Relaxed structures: Sr2ZrO4

Biaxial strain was applied to Sr2ZrO4 in the (010) plane. Positive strain is tensile. Indices refer to the conventional cell of the ordered crystal (Pbam). The atoms and the rest of the lattice relaxed, so that the only stress is the imposed one.

Sr2ZrO4 (Pbam), -1% biaxial strain in the (010) plane, relaxed in PBE (VASP):
{"group": "Pbam", "cell": {"a": 6.028, "b": 10.467, "c": 3.37}, "sites": [["O", "4g", 0.1304, 0.1847, 0], ["O", "4h", 0.2177, 0.9565, 0.5], ["Sr", "4h", 0.0652, 0.6783, 0.5], ["Zr", "2a", 0, 0, 0]]}

Sr2ZrO4 (Pbam), -0.5% biaxial strain in the (010) plane, relaxed in PBE (VASP):
{"group": "Pbam", "cell": {"a": 6.059, "b": 10.41, "c": 3.387}, "sites": [["O", "4g", 0.131, 0.1852, 0], ["O", "4h", 0.2162, 0.9557, 0.5], ["Sr", "4h", 0.0662, 0.6788, 0.5], ["Zr", "2a", 0, 0, 0]]}

Sr2ZrO4 (Pbam), +0.5% biaxial strain in the (010) plane, relaxed in PBE (VASP):
{"group": "Pbam", "cell": {"a": 6.12, "b": 10.3, "c": 3.421}, "sites": [["O", "4g", 0.1317, 0.1862, 0], ["O", "4h", 0.2134, 0.9542, 0.5], ["Sr", "4h", 0.0683, 0.6799, 0.5], ["Zr", "2a", 0, 0, 0]]}

Sr2ZrO4 (Pbam), +1% biaxial strain in the (010) plane, relaxed in PBE (VASP):
{"group": "Pbam", "cell": {"a": 6.15, "b": 10.248, "c": 3.438}, "sites": [["O", "4g", 0.1317, 0.1868, 0], ["O", "4h", 0.2121, 0.9536, 0.5], ["Sr", "4h", 0.0696, 0.6804, 0.5], ["Zr", "2a", 0, 0, 0]]}

Sr2ZrO4 (Pbam), +1% biaxial strain in the (010) plane, other dimensions held, relaxed in PBE (VASP):
{"group": "Pbam", "cell": {"a": 6.15, "b": 10.354, "c": 3.438}, "sites": [["O", "4g", 0.131, 0.1857, 0], ["O", "4h", 0.2126, 0.9544, 0.5], ["Sr", "4h", 0.069, 0.6803, 0.5], ["Zr", "2a", 0, 0, 0]]}
